Crystal record: AgCuZnAl (F-43m)

AgCuZnAl was built from PdCuZnAl (F-43m) by replacing Pd by Ag.

Our DFT code relaxed the cell in r2SCAN, with our DFT code's soft PAW datasets, plane waves to 500 eV, Gaussian smearing of 0.1 eV. A copy was also relaxed with the hybrid HSE06 (our DFT code), PBEsol (our DFT code) and the machine-learned potential PET-OMat-S.

Computing times, on virtual CPUs of a shared AMD EPYC server
Method | k-points | One run
r2SCAN (our DFT code) | 11×11×11 | 29 s on 1 CPU
r2SCAN (GPAW) | 11×11×11 | not given
PBEsol (our DFT code) | 11×11×11 | 22 s on 1 CPU
mBEEF (VASP) | 11×11×11 | not given
r2SCAN+rVV10 (our DFT code) | 11×11×11 | 16 s on 1 CPU
HSE06 (our DFT code) | 9×9×9 | 33 s on 4 CPUs
PET-OMat-S | n/a | under 1 s on 1 CPU
One run is the wall time to compute the 4-atom cell from scratch, at fixed geometry with those k-points, plus any analysis of its bands, orbitals and charges, which differs between methods.

A machine-learned potential finds that this structure, once disturbed, distorts and gains at least 30 meV per atom. The Fermi velocity is from interpolated bands, which at times puts it 10 to 20% too low. HSE06 tends to make a metal's bands too wide and its moments too large, so a GGA is often nearer to measurement. The density of states is a broadened average over interpolated bands, and can be 20% or more from the value at the Fermi level itself.

The crystal is cubic (F-43m). Its primitive cell in extended XYZ format, in Å:
4
Lattice="0 3.0548 3.0548 3.0548 0 3.0548 3.0548 3.0548 0" pbc="T T T"
Al 1.527 1.527 1.527
Cu 3.055 3.055 3.055
Zn 4.582 4.582 4.582
Ag 0 0 0

Property | r2SCAN | HSE06 | PBEsol | PET-OMat-S
Formation energy (eV/atom) | −0.051 | −0.080 | −0.081 | −0.058
Volume per atom (Å³) | 14.25 | 14.66 | 14.08 | 14.70
Bulk modulus (GPa) | n/a | 106 | 124 | n/a
Density of states at E_F (states/eV per atom) | 0.17 | 0.15 | 0.18 | n/a
Shear modulus (GPa) | n/a | 35 | n/a | n/a
Highest phonon at Γ (cm⁻¹) | n/a | 232 | 244 | 224
Mean Fermi velocity (10⁵ m/s) | 15.1 | 17.1 | 14.5 | n/a

It has no band gap in r2SCAN. It has none in HSE06 either.

At 0 K, PBEsol finds no imaginary vibration at the zone centre, though PET-OMat-S finds almost no stiffness against one strain.